Crystal record: AlGeTe3 (P-31m)

The starting structure is a calculated one, made by putting other elements into a structure from the Materials Project or the Crystallography Open Database and relaxing it with the learned potential PET-OMat.

Method
Our DFT code relaxed the cell in r2SCAN+rVV10, with our DFT code's soft PAW datasets, plane waves to 500 eV, Gaussian smearing of 0.1 eV. That geometry also served for the hybrid HSE06 (our DFT code). A copy was also relaxed with rVV10 (our DFT code).

Computing times, on virtual CPUs of a shared AMD EPYC server
Method | k-points | One run
r2SCAN+rVV10 (our DFT code) | 5×5×4 | 49 s on 1 CPU
r2SCAN+rVV10 (VASP) | 5×5×4 | not given
rVV10 (our DFT code) | 5×5×4 | 34 s on 1 CPU
SCAN (VASP) | 5×5×4 | not given
HSE06 (our DFT code) | 3×3×2 | 53 s on 1 CPU
DD-r2SCANH (our DFT code) | 3×3×2 | 42 s on 2 CPUs
One run is the wall time to compute the 10-atom cell from scratch, at fixed geometry with those k-points, plus any analysis of its bands, orbitals and charges, which differs between methods. One run of DD-r2SCANH (our DFT code) leaves out the run for its permittivity.

Spin-orbit coupling is left out of the properties listed below, though the crystal holds Te.

Structure
The crystal is trigonal (P-31m). Its primitive cell in POSCAR format:
AlGeTe3
1.0
6.9343 0 0
-3.4671 6.0053 0
0 0 7.1703
Al Ge Te
2 2 6
Direct
0.3333 0.6667 0
0.6667 0.3333 0
0 0 0.1661
0 0 0.8339
0.3623 0 0.2469
0.6377 0 0.7531
0 0.3623 0.2469
0 0.6377 0.7531
0.6377 0.6377 0.2469
0.3623 0.3623 0.7531

Al has 6 Te at 2.84 Å.

Properties
Band gap (eV): r2SCAN+rVV10 gives 1.36, HSE06 gives 1.66, rVV10 gives 0.65
Formation energy (eV/atom): r2SCAN+rVV10 gives −0.295, rVV10 gives −0.206
Volume per atom (Å³): r2SCAN+rVV10 gives 29.86, rVV10 gives 30.81
Bulk modulus (GPa): rVV10 gives 29
Harmonic-mean electron mass (m_e): rVV10 gives 0.084
Harmonic-mean hole mass (m_e): r2SCAN+rVV10 gives 0.32

In r2SCAN+rVV10 the gap is indirect; the valence edge is mainly Te p. LDA in the program VASP disagrees on the harmonic-mean electron mass, giving 0.365 m_e.

Stability
At 0 K, r2SCAN+rVV10 finds no imaginary vibration at the zone centre.